Relaxed structures: MgRuCoSi

One point defect at a time was put into MgRuCoSi: Si-on-Mg antisite; Ru-on-Co antisite; Co-on-Ru antisite. The perfect cell has 32 atoms. Its lattice was held, and the atoms relaxed.

MgRuCoSi (F-43m), relaxed in PBEsol (our DFT code):
{"group": "F-43m", "cell": {"a": 5.799}, "sites": [["Co", "4d", 0.25, 0.25, 0.75], ["Mg", "4a", 0, 0, 0], ["Ru", "4c", 0.25, 0.25, 0.25], ["Si", "4b", 0, 0, 0.5]]}

MgRuCoSi (F-43m), relaxed in LDA (VASP):
{"group": "F-43m", "cell": {"a": 5.763}, "sites": [["Co", "4d", 0.25, 0.25, 0.75], ["Mg", "4a", 0, 0, 0], ["Ru", "4c", 0.25, 0.25, 0.25], ["Si", "4b", 0, 0, 0.5]]}

MgRuCoSi (F-43m), relaxed in SOGGA (VASP):
{"group": "F-43m", "cell": {"a": 5.788}, "sites": [["Co", "4d", 0.25, 0.25, 0.75], ["Mg", "4a", 0, 0, 0], ["Ru", "4c", 0.25, 0.25, 0.25], ["Si", "4b", 0, 0, 0.5]]}

MgRuCoSi (F-43m), relaxed in r2SCAN+rVV10 (our DFT code):
{"group": "F-43m", "cell": {"a": 5.794}, "sites": [["Co", "4d", 0.25, 0.25, 0.75], ["Mg", "4a", 0, 0, 0], ["Ru", "4c", 0.25, 0.25, 0.25], ["Si", "4b", 0, 0, 0.5]]}

A neutral Si-on-Mg antisite in MgRuCoSi (F-43m), 32-atom cell, relaxed in r2SCAN (our DFT code):
{"group": "F-43m", "cell": {"a": 11.615}, "sites": [["Co", "16e", 0.1205, 0.1205, 0.1205], ["Co", "16e", 0.1258, 0.1258, 0.6258], ["Mg", "4b", 0, 0, 0.5], ["Mg", "24g", 0.0011, 0.25, 0.75], ["Ru", "16e", 0.1198, 0.1198, 0.8802], ["Ru", "16e", 0.1256, 0.1256, 0.3744], ["Si", "4a", 0, 0, 0], ["Si", "4c", 0.25, 0.25, 0.25], ["Si", "4d", 0.25, 0.25, 0.75], ["Si", "24f", 0, 0, 0.2537]]}

A neutral Si-on-Mg antisite in MgRuCoSi (F-43m), 32-atom cell, relaxed in PBEsol (our DFT code):
{"group": "F-43m", "cell": {"a": 11.599}, "sites": [["Co", "16e", 0.1203, 0.1203, 0.1203], ["Co", "16e", 0.1259, 0.1259, 0.6259], ["Mg", "4b", 0, 0, 0.5], ["Mg", "24g", 0.0011, 0.25, 0.75], ["Ru", "16e", 0.1198, 0.1198, 0.8802], ["Ru", "16e", 0.1257, 0.1257, 0.3743], ["Si", "4a", 0, 0, 0], ["Si", "4c", 0.25, 0.25, 0.25], ["Si", "4d", 0.25, 0.25, 0.75], ["Si", "24f", 0, 0, 0.2537]]}

A neutral Si-on-Mg antisite in MgRuCoSi (F-43m), 32-atom cell, relaxed in LDA (VASP):
{"group": "F-43m", "cell": {"a": 11.526}, "sites": [["Co", "16e", 0.1204, 0.1204, 0.1204], ["Co", "16e", 0.1259, 0.1259, 0.6259], ["Mg", "4b", 0, 0, 0.5], ["Mg", "24g", 0.0011, 0.25, 0.75], ["Ru", "16e", 0.1201, 0.1201, 0.8799], ["Ru", "16e", 0.1257, 0.1257, 0.3743], ["Si", "4a", 0, 0, 0], ["Si", "4c", 0.25, 0.25, 0.25], ["Si", "4d", 0.25, 0.25, 0.75], ["Si", "24f", 0, 0, 0.2538]]}

A neutral Si-on-Mg antisite in MgRuCoSi (F-43m), 32-atom cell, relaxed in SOGGA (VASP):
{"group": "F-43m", "cell": {"a": 11.577}, "sites": [["Co", "16e", 0.1203, 0.1203, 0.1203], ["Co", "16e", 0.1259, 0.1259, 0.6259], ["Mg", "4b", 0, 0, 0.5], ["Mg", "24g", 0.0011, 0.25, 0.75], ["Ru", "16e", 0.1199, 0.1199, 0.8801], ["Ru", "16e", 0.1257, 0.1257, 0.3743], ["Si", "4a", 0, 0, 0], ["Si", "4c", 0.25, 0.25, 0.25], ["Si", "4d", 0.25, 0.25, 0.75], ["Si", "24f", 0, 0, 0.2535]]}

A neutral Si-on-Mg antisite in MgRuCoSi (F-43m), 32-atom cell, relaxed in r2SCAN+rVV10 (our DFT code):
{"group": "F-43m", "cell": {"a": 11.588}, "sites": [["Co", "16e", 0.1206, 0.1206, 0.1206], ["Co", "16e", 0.1258, 0.1258, 0.6258], ["Mg", "4b", 0, 0, 0.5], ["Mg", "24g", 0.0011, 0.25, 0.75], ["Ru", "16e", 0.1199, 0.1199, 0.8801], ["Ru", "16e", 0.1256, 0.1256, 0.3744], ["Si", "4a", 0, 0, 0], ["Si", "4c", 0.25, 0.25, 0.25], ["Si", "4d", 0.25, 0.25, 0.75], ["Si", "24f", 0, 0, 0.2537]]}

A neutral Ru-on-Co antisite in MgRuCoSi (F-43m), 32-atom cell, relaxed in r2SCAN (our DFT code):
{"group": "F-43m", "cell": {"a": 11.615}, "sites": [["Co", "4c", 0.25, 0.25, 0.25], ["Co", "24f", 0, 0, 0.2497], ["Mg", "16e", 0.1235, 0.1235, 0.6235], ["Mg", "16e", 0.1246, 0.1246, 0.1246], ["Ru", "4a", 0, 0, 0], ["Ru", "4b", 0, 0, 0.5], ["Ru", "4d", 0.25, 0.25, 0.75], ["Ru", "24g", 0.0026, 0.25, 0.25], ["Si", "16e", 0.1252, 0.1252, 0.8748], ["Si", "16e", 0.1253, 0.1253, 0.3747]]}

A neutral Ru-on-Co antisite in MgRuCoSi (F-43m), 32-atom cell, relaxed in PBEsol (our DFT code):
{"group": "F-43m", "cell": {"a": 11.599}, "sites": [["Co", "4c", 0.25, 0.25, 0.25], ["Co", "24f", 0, 0, 0.2497], ["Mg", "16e", 0.1234, 0.1234, 0.6234], ["Mg", "16e", 0.1246, 0.1246, 0.1246], ["Ru", "4a", 0, 0, 0], ["Ru", "4b", 0, 0, 0.5], ["Ru", "4d", 0.25, 0.25, 0.75], ["Ru", "24g", 0.0023, 0.25, 0.25], ["Si", "16e", 0.1249, 0.1249, 0.8751], ["Si", "16e", 0.1251, 0.1251, 0.3749]]}

A neutral Ru-on-Co antisite in MgRuCoSi (F-43m), 32-atom cell, relaxed in LDA (VASP):
{"group": "F-43m", "cell": {"a": 11.526}, "sites": [["Co", "4c", 0.25, 0.25, 0.25], ["Co", "24f", 0, 0, 0.2496], ["Mg", "16e", 0.1233, 0.1233, 0.6233], ["Mg", "16e", 0.1246, 0.1246, 0.1246], ["Ru", "4a", 0, 0, 0], ["Ru", "4b", 0, 0, 0.5], ["Ru", "4d", 0.25, 0.25, 0.75], ["Ru", "24g", 0.0023, 0.25, 0.25], ["Si", "16e", 0.1247, 0.1247, 0.8753], ["Si", "16e", 0.1251, 0.1251, 0.3749]]}

A neutral Ru-on-Co antisite in MgRuCoSi (F-43m), 32-atom cell, relaxed in SOGGA (VASP):
{"group": "F-43m", "cell": {"a": 11.577}, "sites": [["Co", "4c", 0.25, 0.25, 0.25], ["Co", "24f", 0, 0, 0.2497], ["Mg", "16e", 0.1234, 0.1234, 0.6234], ["Mg", "16e", 0.1246, 0.1246, 0.1246], ["Ru", "4a", 0, 0, 0], ["Ru", "4b", 0, 0, 0.5], ["Ru", "4d", 0.25, 0.25, 0.75], ["Ru", "24g", 0.0021, 0.25, 0.25], ["Si", "16e", 0.1249, 0.1249, 0.8751], ["Si", "16e", 0.1251, 0.1251, 0.3749]]}

A neutral Ru-on-Co antisite in MgRuCoSi (F-43m), 32-atom cell, relaxed in r2SCAN+rVV10 (our DFT code):
{"group": "F-43m", "cell": {"a": 11.588}, "sites": [["Co", "4c", 0.25, 0.25, 0.25], ["Co", "24f", 0, 0, 0.2497], ["Mg", "16e", 0.1235, 0.1235, 0.6235], ["Mg", "16e", 0.1246, 0.1246, 0.1246], ["Ru", "4a", 0, 0, 0], ["Ru", "4b", 0, 0, 0.5], ["Ru", "4d", 0.25, 0.25, 0.75], ["Ru", "24g", 0.0026, 0.25, 0.25], ["Si", "16e", 0.1251, 0.1251, 0.8749], ["Si", "16e", 0.1253, 0.1253, 0.3747]]}

A neutral Co-on-Ru antisite in MgRuCoSi (F-43m), 32-atom cell, relaxed in r2SCAN (our DFT code):
{"group": "F-43m", "cell": {"a": 11.615}, "sites": [["Co", "4a", 0, 0, 0], ["Co", "4c", 0.25, 0.25, 0.25], ["Co", "4d", 0.25, 0.25, 0.75], ["Co", "24f", 0, 0, 0.2481], ["Mg", "16e", 0.1224, 0.1224, 0.1224], ["Mg", "16e", 0.125, 0.125, 0.625], ["Ru", "4b", 0, 0, 0.5], ["Ru", "24g", 0.0007, 0.25, 0.25], ["Si", "16e", 0.125, 0.125, 0.875], ["Si", "16e", 0.1256, 0.1256, 0.3744]]}

A neutral Co-on-Ru antisite in MgRuCoSi (F-43m), 32-atom cell, relaxed in PBEsol (our DFT code):
{"group": "F-43m", "cell": {"a": 11.599}, "sites": [["Co", "4a", 0, 0, 0], ["Co", "4c", 0.25, 0.25, 0.25], ["Co", "4d", 0.25, 0.25, 0.75], ["Co", "24f", 0, 0, 0.2485], ["Mg", "16e", 0.1223, 0.1223, 0.1223], ["Mg", "16e", 0.125, 0.125, 0.625], ["Ru", "4b", 0, 0, 0.5], ["Ru", "24g", 0.0007, 0.25, 0.25], ["Si", "16e", 0.1248, 0.1248, 0.8752], ["Si", "16e", 0.1256, 0.1256, 0.3744]]}

A neutral Co-on-Ru antisite in MgRuCoSi (F-43m), 32-atom cell, relaxed in LDA (VASP):
{"group": "F-43m", "cell": {"a": 11.526}, "sites": [["Co", "4a", 0, 0, 0], ["Co", "4c", 0.25, 0.25, 0.25], ["Co", "4d", 0.25, 0.25, 0.75], ["Co", "24f", 0, 0, 0.2485], ["Mg", "16e", 0.1221, 0.1221, 0.1221], ["Mg", "16e", 0.1251, 0.1251, 0.6251], ["Ru", "4b", 0, 0, 0.5], ["Ru", "24g", 0.0007, 0.25, 0.25], ["Si", "16e", 0.1246, 0.1246, 0.8754], ["Si", "16e", 0.1256, 0.1256, 0.3744]]}

A neutral Co-on-Ru antisite in MgRuCoSi (F-43m), 32-atom cell, relaxed in SOGGA (VASP):
{"group": "F-43m", "cell": {"a": 11.577}, "sites": [["Co", "4a", 0, 0, 0], ["Co", "4c", 0.25, 0.25, 0.25], ["Co", "4d", 0.25, 0.25, 0.75], ["Co", "24f", 0, 0, 0.2487], ["Mg", "16e", 0.1223, 0.1223, 0.1223], ["Mg", "16e", 0.1251, 0.1251, 0.6251], ["Ru", "4b", 0, 0, 0.5], ["Ru", "24g", 0.0007, 0.25, 0.25], ["Si", "16e", 0.1249, 0.1249, 0.8751], ["Si", "16e", 0.1255, 0.1255, 0.3745]]}

A neutral Co-on-Ru antisite in MgRuCoSi (F-43m), 32-atom cell, relaxed in r2SCAN+rVV10 (our DFT code):
{"group": "F-43m", "cell": {"a": 11.588}, "sites": [["Co", "4a", 0, 0, 0], ["Co", "4c", 0.25, 0.25, 0.25], ["Co", "4d", 0.25, 0.25, 0.75], ["Co", "24f", 0, 0, 0.2481], ["Mg", "16e", 0.1224, 0.1224, 0.1224], ["Mg", "16e", 0.125, 0.125, 0.625], ["Ru", "4b", 0, 0, 0.5], ["Ru", "24g", 0.0007, 0.25, 0.25], ["Si", "16e", 0.1249, 0.1249, 0.8751], ["Si", "16e", 0.1256, 0.1256, 0.3744]]}
